AlPt2Si2 (C2/m)

This crystal was built from MgPt2Si2 (C2/m) by replacing Mg by Al.

Method
The DFT code relaxed the cell in r2SCAN, with the DFT code's soft PAW datasets, plane waves to 500 eV, Gaussian smearing of 0.1 eV. A copy was also relaxed with the hybrid HSE06.

Computing times, on virtual CPUs of a shared AMD EPYC server
Method | k-points | One run
r2SCAN | 10×10×9 | 86 s on 1 CPU
r2SCAN+SOC | 10×10×9 | 1.7 min on 2 CPUs
HSE06 | 8×8×7 | 54 s on 4 CPUs
HSE12 | 8×8×7 | 50 s on 4 CPUs
One run is the wall time to compute the 5-atom cell from scratch, at fixed geometry with those k-points, plus any analysis of its bands, orbitals and charges, which differs between methods.

A machine-learned potential finds that this structure, once disturbed, distorts and gains at least 14 meV per atom. The plasma energy is the unscreened one, from the bands' slopes on the Fermi surface, which was sampled on a fine grid of its own, and not on the k-mesh. It is not the plasmon's energy, which is shifted by transitions between bands. Among metals that have been measured, Drude fits to optical data mostly come within 10% of such values for simple and noble metals. They are up to about 40% lower for transition metals and their compounds, and lower still for strongly correlated ones. The mean over directions is a root mean square. Spin-orbit coupling can matter with Pt: in tests on metals with 5d elements, it lowered the plasma energy by 5% typically and 17% at most. The product ρλ of resistivity and mean free path follows from the Fermi surface alone, which was sampled on a fine grid of its own, and not on the k-mesh. It assumes one mean free path λ for all electrons, and gives neither ρ nor λ by itself. The smaller it is, the less resistivity a thin film's or wire's surfaces add. As a guide to real films it is rough: among metals that have been measured, fits to resistivity against thickness match it for some, and are larger for most, at times tenfold. The mean over directions is a harmonic one. Spin-orbit coupling can matter with Pt: in tests on W and Pt, it raised ρλ by 10 to 25%. HSE06 tends to make a metal's bands too wide and its moments too large, so a GGA is often nearer to measurement.

Structure
The crystal is monoclinic (C2/m). Its primitive cell in extended XYZ format, in Å:
5
Lattice="2.7414 -3.4398 0.1589 2.7414 3.4398 0.1589 -1.754 0 4.1642" pbc="T T T"
Al 0 0 0
Si 0.89 0 3.158
Si 2.838 0 1.324
Pt 1.864 -2.053 2.241
Pt 1.864 2.053 2.241

Properties
Formation energy (eV/atom): r2SCAN gives −0.557, HSE06 gives −0.661
Volume per atom (Å³): r2SCAN gives 16.09, HSE06 gives 16.00
Drude plasma energy (mean over directions), in eV: r2SCAN gives 4.98
Resistivity times mean free path, ρλ (mean over directions), in 10⁻¹⁶ Ω m²: r2SCAN gives 16.2

It has no band gap in r2SCAN. It has none in HSE06 or HSE12 either.

Stability
At 0 K, PBEsol in a DFT program finds no imaginary vibration at the zone centre.